Trigonal Cs4RhCuC4 from first principles

This crystal was modelled from Cs4RhAuC4 (P-3m1; itself made from Cs2PtC2 by substitution) by replacing Au by Cu.

Structure relaxed by PBEsol in the program Quantum ESPRESSO. Relaxed separately: the machine-learned potential PET-OMat-S.

Computing times, on virtual CPUs of a shared server
Method | k-points | One run
PBEsol (Quantum ESPRESSO) | 6×6×3 | 3 min on 4 CPUs
PET-OMat-S | n/a | under 1 s on 1 CPU
One run is the wall time to compute the 10-atom cell from scratch, at fixed geometry with those k-points, plus any analysis of its bands, orbitals and charges, which differs between methods.

The formation energy's elemental references include diamond-cubic C.

Method | Band gap (eV) | Formation energy (eV/atom) | Volume per atom (Å³) | Bulk modulus (GPa)
PBEsol | 0.99 | 0.196 | 27.56 | n/a
PET-OMat-S | n/a | 0.155 | 29.29 | 30

In PBEsol the gap is direct; the valence edge is mainly Rh d.

At 0 K, PET-OMat-S finds no imaginary vibration in a supercell of 40 atoms. In PBEsol it is unstable against its elements.

The crystal is trigonal (P-3m1). Its primitive cell in fractional coordinates:
a, b, c = 5.605, 5.605, 10.131 Å; α, β, γ = 90°, 90°, 120°
C 0 0 0.1937
C 0 0 0.3202
C 0 0 0.6798
C 0 0 0.8063
Rh 0 0 0
Cs 0.3333 0.6667 0.1167
Cs 0.6667 0.3333 0.3279
Cs 0.3333 0.6667 0.6721
Cs 0.6667 0.3333 0.8833
Cu 0 0 0.5